Computed properties of CsAg2TlCl4 (P2/m)

CsAg2TlCl4 was derived from CsK2TlCl4 (P2/m) by replacing K by Ag.

r2SCAN: meta-GGA DFT (our DFT code), gave the structure
B3PW91: hybrid DFT (PySCF), at the r2SCAN geometry
PBEsol: plane-wave DFT (our DFT code), relaxed for itself

Computing times, on virtual CPUs of a shared AMD EPYC server
Method | k-points | One run
r2SCAN (our DFT code) | 4×6×4 | 57 s on 1 CPU
PBEsol (our DFT code) | 4×6×4 | 34 s on 1 CPU
r2SCAN+D4 (our DFT code) | 4×6×4 | 45 s on 1 CPU
B3PW91 (PySCF) | 2×3×2 | not given
One run is the wall time to compute the 8-atom cell from scratch, at fixed geometry with those k-points, plus any analysis of its bands, orbitals and charges, which differs between methods.

Spin-orbit coupling is left out of the properties listed below, though the crystal holds Tl. B3PW91 is Becke's global hybrid of three parameters, with PW91 correlation.

The crystal is monoclinic (P2/m). Its primitive cell in POSCAR format:
CsAg2TlCl4
1.0
7.4342 0 0.0027
0 4.2061 0
-2.467 0 7.1529
Cl Ag Cs Tl
4 2 1 1
Direct
0.2368 0 0.6977
0.7632 0 0.3023
0.2807 0.5 0.3068
0.7193 0.5 0.6932
0 0.5 0.5
0.5 0 0.5
0 0 0
0.5 0.5 0

Cs has 6 Cl at 3.31 to 3.32 Å; Tl has 6 Cl at 3.24 to 3.25 Å; Ag has 6 Cl at 2.77 to 2.91 Å.

Property | r2SCAN | B3PW91 | PBEsol
Band gap (eV) | 2.70 | 3.54 | 2.22
Formation energy (eV/atom) | −1.128 | n/a | −0.918
Volume per atom (Å³) | 27.96 | n/a | 26.44
Harmonic-mean electron mass (m_e) | 0.517 | n/a | 0.506
Long-wavelength refractive index | 1.95 | n/a | 2.11
Highest TO phonon at Γ (cm⁻¹) | 197 | n/a | 200

In r2SCAN the valence edge is mainly Ag d and Cl p. The hybrid B3PW91 in the program VASP has no result, as it relaxes the crystal to another structure. The hybrid HSE06 in the program VASP has no result, as it relaxes the crystal to another structure.

At 0 K, r2SCAN finds a vibration that is very soft or unstable.